Relaxed structures: InGaScAlO6

In InGaScAlO6, every O atom was replaced by S or Se. Each began in the structure of InGaScAlO6, and the atoms and the lattice relaxed within its symmetry.

InGaScAlS6 (Cm), relaxed in PBE (VASP):
{"group": "Cm", "cell": {"a": 16.816, "b": 3.706, "c": 7.012, "beta": 107.56}, "sites": [["Al", "2a", 0.3424, 0, 0.6963], ["Ga", "2a", 0.4151, 0.5, 0.2225], ["In", "2a", 0.1686, 0.5, 0.2804], ["S", "2a", 0.0059, 0.5, 0.3252], ["S", "2a", 0.1695, 0, 0.0368], ["S", "2a", 0.1855, 0, 0.5577], ["S", "2a", 0.3267, 0.5, 0.9066], ["S", "2a", 0.3378, 0.5, 0.4513], ["S", "2a", 0.4889, 0, 0.8165], ["Sc", "2a", 0.0595, 0, 0.7066]]}
